Computed properties of W3Mo5 (Cmm2)

The starting structure is that of Mo (Im-3m), with 3/8 of the Mo replaced by W in one ordered arrangement.

VASP relaxed the cell in r2SCAN, with PBE PAW potentials (Mo_sv, W_sv), a 450 eV cutoff, Gaussian smearing of 0.1 eV. That geometry also served for LDA (GPAW). A copy was also relaxed with PBEsol (Quantum ESPRESSO) and the machine-learned potential PET-OMat-S.

Computing times, on virtual CPUs of a shared Intel Xeon server
Method | k-points | One run
r2SCAN (VASP) | 14×14×2 | not given
r2SCAN (GPAW) | 14×14×2 | 5.2 min on 8 CPUs
PBEsol (Quantum ESPRESSO) | 14×14×2 | not given
LDA (GPAW) | 14×14×2 | 6.9 min on 4 CPUs
TPSS (Quantum ESPRESSO) | 14×14×2 | not given
PET-OMat-S | n/a | under 1 s on 1 CPU
One run is the wall time to compute the 8-atom cell from scratch, at fixed geometry with those k-points, plus any analysis of its bands, orbitals and charges, which differs between methods.

The density of states is a broadened average over interpolated bands, and can be 20% or more from the value at the Fermi level itself. The k-mesh alone can make changes of about 3% in the density of states, so its trend here is hardly resolved.

The crystal is orthorhombic (Cmm2). Its primitive cell in extended XYZ format, in Å:
8
Lattice="1.58 2.2388 0 1.58 -2.2388 0 0 0 -17.8738" pbc="T T T"
Mo 0 0 -0.011
Mo 1.58 0 -11.164
Mo 0 0 -8.934
Mo 0 0 -4.464
Mo 1.58 0 -2.238
W 1.58 0 -15.647
W 0 0 -13.401
W 1.58 0 -6.699

At 0 K, PET-OMat-S finds no imaginary vibration at the zone centre.

Property | Method and value
Formation energy (eV/atom) | r2SCAN gives 0.006, PBEsol gives 0.002, PET-OMat-S gives −0.003
Volume per atom (Å³) | r2SCAN gives 15.81, PBEsol gives 15.49, PET-OMat-S gives 15.94
Bulk modulus (GPa) | PET-OMat-S gives 264
Density of states at E_F (states/eV per atom) | r2SCAN gives 0.53, PBEsol gives 0.59, LDA gives 0.61

It has no band gap in r2SCAN, and the states at the Fermi level are mainly Mo d and W d.